Relaxed structures: MoNbTe4

One point defect at a time was put into MoNbTe4: Te-on-Mo antisite; Te vacancy (next to 3 Nb); Nb vacancy. The perfect cell has 24 atoms. Its lattice was held, and the atoms relaxed.

A neutral Te-on-Mo antisite in MoNbTe4 (P-6m2), 24-atom cell, relaxed in rev-vdW-DF2 (VASP):
{"group": "P-6m2", "cell": {"a": 7.206, "c": 13.802}, "sites": [["Mo", "3j", 0.5058, 0.0116, 0], ["Nb", "1d", "1/3", "2/3", 0.5], ["Nb", "3k", 0.3444, 0.1722, 0.5], ["Te", "1a", 0, 0, 0], ["Te", "2g", 0, 0, 0.3697], ["Te", "2h", "1/3", "2/3", 0.1248], ["Te", "6n", 0.0019, 0.5009, 0.3638], ["Te", "6n", 0.3603, 0.1802, 0.1391]]}

A neutral Te vacancy (next to 3 Nb) in MoNbTe4 (P-6m2), 24-atom cell, relaxed in rev-vdW-DF2 (VASP):
{"group": "P3m1", "cell": {"a": 7.206, "c": 13.802}, "sites": [["Mo", "1a", 0, 0, 0], ["Mo", "3d", 0.5004, 0.0009, 0.9993], ["Nb", "1b", "1/3", "2/3", 0.503], ["Nb", "3d", 0.3798, 0.1899, 0.5041], ["Te", "1a", 0, 0, 0.604], ["Te", "1b", "1/3", "2/3", 0.1282], ["Te", "1b", "1/3", "2/3", 0.871], ["Te", "3d", 0.0019, 0.501, 0.6438], ["Te", "3d", 0.0039, 0.5019, 0.3633], ["Te", "3d", 0.3316, 0.1658, 0.87], ["Te", "3d", 0.3333, 0.1667, 0.1291]]}

A neutral Nb vacancy in MoNbTe4 (P-6m2), 24-atom cell, relaxed in rev-vdW-DF2 (VASP):
{"group": "P-6m2", "cell": {"a": 7.206, "c": 13.802}, "sites": [["Mo", "1e", "2/3", "1/3", 0], ["Mo", "3j", 0.167, 0.3339, 0], ["Nb", "3k", 0.0101, 0.5051, 0.5], ["Te", "2g", 0, 0, 0.129], ["Te", "2i", "2/3", "1/3", 0.369], ["Te", "6n", 0.1669, 0.3339, 0.3649], ["Te", "6n", 0.5002, 0.0003, 0.1296]]}
